Orthorhombic Ir2NiCoAl4 from first principles

Ir2NiCoAl4 was built from Ir2NiCuAl4 (Cmmm; itself made from NiAl by substitution) by replacing Cu by Co.

How was it computed?
PBEsol: plane-wave DFT (VASP), gave the structure
SevenNet-0: machine-learned potential, relaxed for itself

Computing times, on virtual CPUs of a shared server
Method | k-points | One run
PBEsol (VASP) | 7×7×12 | 4.2 min on 2 CPUs
SevenNet-0 | n/a | under 1 s on 1 CPU
One run is the wall time to compute the 8-atom cell from scratch, at fixed geometry with those k-points, plus any analysis of its bands, orbitals and charges, which differs between methods.

The density of states is a broadened average over interpolated bands, and can be 20% or more from the value at the Fermi level itself. The properties listed below are for a state with no moment on Co or Ni.

Where are the atoms?
The crystal is orthorhombic (Cmmm). Its primitive cell in JSON:
{"lattice_angstrom": [[-5.7668, 0.0, 2.9441], [5.7668, 0.0, 2.9441], [0.0, 2.9397, 0.0]], "species": ["Al", "Al", "Al", "Al", "Ni", "Co", "Ir", "Ir"], "fractional": [[0.6354, 0.8707, 0.5], [0.3646, 0.1293, 0.5], [0.1293, 0.3646, 0.5], [0.8707, 0.6354, 0.5], [0.5, 0.5, 0.0], [0.0, 0.0, 0.0], [0.7487, 0.2513, 0.0], [0.2513, 0.7487, 0.0]]}

What is known of its stability?
At 0 K, SevenNet-0 finds no imaginary vibration in a supercell of 16 atoms.

What does the calculation predict?
Property | PBEsol | SevenNet-0
Formation energy (eV/atom) | −0.791 | −0.804
Volume per atom (Å³) | 12.48 | 12.81
Bulk modulus (GPa) | n/a | 211
Density of states at E_F (states/eV per atom) | 0.41 | n/a

It has no band gap in PBEsol, and the states at the Fermi level are mainly Co d, Ni d and Ir d.